Relaxed structures: LaYO2

Films of LaYO2 were cut with (10-10) or (11-20) faces. Each has the bulk's composition, and bare surfaces. Indices refer to the conventional cell of the ordered crystal (R-3m). The in-plane lattice was held at the bulk's, and all atoms relaxed.

LaYO2 (R-3m), relaxed in r2SCAN+D3(BJ)-ATM:
{"group": "R-3m", "cell": {"a": 3.845, "c": 19.487}, "sites": [["La", "3a", 0, 0, 0], ["O", "6c", 0, 0, 0.3887], ["Y", "3b", 0, 0, 0.5]]}

The (10-10) surface of LaYO2 (R-3m), 11.0 Å film, relaxed in r2SCAN:
40
Lattice="3.8556 0 0 0 19.5131 0 0 0 22.9249" pbc="T T F"
Y 1.928 3.464 6.467
O 1.928 5.49 6.639
La 1.928 13.011 6.552
O 0 13.991 7.295
La 0 6.623 7.542
Y 0 16.265 7.635
O 0 18.332 7.888
O 1.928 2.718 8.437
O 1.928 7.717 8.619
O 1.928 12.082 8.562
Y 1.928 9.859 8.718
La 1.928 19.483 8.788
O 0 5.423 9.53
Y 0 3.146 9.579
La 0 13.072 9.837
O 0 0.976 9.898
La 1.928 6.445 10.841
O 1.928 14.029 10.938
Y 1.928 16.24 10.969
O 1.928 18.452 10.982
O 0 7.565 11.943
Y 0 9.777 11.956
O 0 11.988 11.986
La 0 0.059 12.084
O 1.928 5.529 13.027
La 1.928 12.945 13.087
Y 1.928 3.359 13.346
O 1.928 1.081 13.395
La 0 6.534 14.137
Y 0 16.159 14.207
O 0 18.301 14.305
O 0 13.935 14.363
O 0 3.787 14.488
O 1.928 7.685 15.036
Y 1.928 9.753 15.29
La 1.928 19.394 15.383
O 1.928 12.026 15.63
O 0 1.014 16.285
La 0 13.006 16.373
Y 0 3.04 16.458

The (10-10) surface of LaYO2 (R-3m), 11.0 Å film, relaxed in PBEsol:
40
Lattice="3.8174 0 0 0 19.3298 0 0 0 22.9249" pbc="T T F"
Y 1.909 3.457 6.528
O 1.909 5.477 6.636
La 1.909 12.864 6.594
O 0 13.854 7.333
La 0 6.555 7.58
Y 0 16.101 7.711
O 0 18.155 7.903
O 1.909 2.652 8.463
O 1.909 11.956 8.595
O 1.909 7.633 8.655
Y 1.909 9.754 8.772
La 1.909 19.31 8.804
Y 0 3.127 9.585
O 0 5.374 9.573
O 0 0.957 9.902
La 0 12.947 9.852
La 1.909 6.383 10.856
O 1.909 13.899 10.943
Y 1.909 16.095 10.967
O 1.909 18.279 10.974
O 0 7.495 11.951
Y 0 9.678 11.958
O 0 11.874 11.982
La 0 0.06 12.069
O 1.909 5.487 13.023
La 1.909 12.826 13.073
Y 1.909 3.316 13.34
O 1.909 1.069 13.352
La 0 6.463 14.12
Y 0 16.019 14.153
O 0 13.817 14.329
O 0 18.14 14.27
O 0 3.791 14.462
O 1.909 7.618 15.022
Y 1.909 9.672 15.214
La 1.909 19.218 15.345
O 1.909 11.919 15.591
O 0 0.966 16.289
La 0 12.909 16.331
Y 0 2.986 16.397

The (10-10) surface of LaYO2 (R-3m), 11.0 Å film, relaxed in r2SCAN+D3(BJ)-ATM:
40
Lattice="3.8449 0 0 0 19.494 0 0 0 22.9249" pbc="T T F"
Y 1.922 3.455 6.474
O 1.922 5.481 6.646
La 1.922 12.989 6.558
O 0 13.974 7.305
La 0 6.618 7.546
Y 0 16.246 7.647
O 0 18.312 7.894
O 1.922 2.715 8.445
O 1.922 7.709 8.624
O 1.922 12.069 8.572
Y 1.922 9.849 8.729
La 1.922 19.468 8.789
O 0 5.418 9.533
Y 0 3.145 9.59
La 0 13.062 9.84
O 0 0.976 9.901
La 1.922 6.437 10.842
O 1.922 14.018 10.942
Y 1.922 16.227 10.969
O 1.922 18.435 10.982
O 0 7.557 11.943
Y 0 9.765 11.956
O 0 11.974 11.983
La 0 0.061 12.083
O 1.922 5.522 13.024
La 1.922 12.93 13.084
Y 1.922 3.353 13.335
O 1.922 1.08 13.392
La 0 6.524 14.136
Y 0 16.143 14.196
O 0 18.283 14.3
O 0 13.923 14.353
O 0 3.783 14.48
O 1.922 7.68 15.031
Y 1.922 9.746 15.278
La 1.922 19.374 15.379
O 1.922 12.018 15.62
O 0 1.017 16.279
La 0 13.003 16.367
Y 0 3.043 16.45

The (11-20) surface of LaYO2 (R-3m), 13.4 Å film, relaxed in r2SCAN:
28
Lattice="6.8747 0.0032 0 -2.1653 6.3173 0 0 0 24.4602" pbc="T T F"
Y 3.437 0.002 6.52
O 5.37 0.883 6.599
La -1.083 3.159 6.582
O -0.661 5.437 6.599
La 0 0 8.286
O 0.287 2.5 8.33
O 4.423 3.82 8.33
Y 2.355 3.16 8.439
Y 3.437 0.002 10.268
O 5.498 0.717 10.299
La -1.083 3.159 10.329
O -0.789 5.604 10.299
La 0 0 12.23
O 0.294 2.462 12.23
Y 2.355 3.16 12.23
O 4.415 3.859 12.23
La -1.083 3.159 14.131
Y 3.437 0.002 14.192
O 5.498 0.717 14.161
O -0.789 5.604 14.161
Y 2.355 3.16 16.021
O 0.287 2.5 16.13
O 4.423 3.82 16.13
La 0 0 16.175
Y 3.437 0.002 17.94
O 5.37 0.883 17.861
La -1.083 3.159 17.878
O -0.661 5.437 17.861

The (11-20) surface of LaYO2 (R-3m), 13.4 Å film, relaxed in PBEsol:
28
Lattice="6.8098 0.0043 0 -2.1438 6.2546 0 0 0 24.4602" pbc="T T F"
Y 3.405 0.002 6.602
La -1.072 3.127 6.631
O 5.327 0.873 6.65
O -0.661 5.386 6.65
La 0 0 8.331
O 0.283 2.473 8.37
O 4.383 3.786 8.37
Y 2.333 3.129 8.491
Y 3.405 0.002 10.294
O 5.448 0.71 10.318
La -1.072 3.127 10.347
O -0.782 5.549 10.318
La 0 0 12.23
O 0.29 2.436 12.23
Y 2.333 3.129 12.23
O 4.376 3.823 12.23
O 5.448 0.71 14.142
La -1.072 3.127 14.113
O -0.782 5.549 14.142
Y 3.405 0.002 14.166
Y 2.333 3.129 15.969
La 0 0 16.129
O 0.283 2.473 16.09
O 4.383 3.786 16.09
O 5.327 0.873 17.81
La -1.072 3.127 17.829
O -0.661 5.386 17.81
Y 3.405 0.002 17.858

The (11-20) surface of LaYO2 (R-3m), 13.4 Å film, relaxed in r2SCAN+D3(BJ)-ATM:
28
Lattice="6.8667 0.007 0 -2.1593 6.2998 0 0 0 24.4602" pbc="T T F"
Y 3.433 0.004 6.535
O 5.366 0.882 6.606
La -1.08 3.15 6.588
O -0.659 5.425 6.606
La 0 0 8.296
O 0.288 2.494 8.339
O 4.42 3.813 8.339
Y 2.354 3.153 8.45
Y 3.433 0.004 10.276
O 5.492 0.717 10.304
La -1.08 3.15 10.333
O -0.785 5.59 10.304
La 0 0 12.23
O 0.296 2.455 12.23
Y 2.354 3.153 12.23
O 4.412 3.851 12.23
La -1.08 3.15 14.127
Y 3.433 0.004 14.184
O 5.492 0.717 14.156
O -0.785 5.59 14.156
Y 2.354 3.153 16.01
O 0.288 2.494 16.122
O 4.42 3.813 16.122
La 0 0 16.164
Y 3.433 0.004 17.925
O 5.366 0.882 17.854
La -1.08 3.15 17.872
O -0.659 5.425 17.854
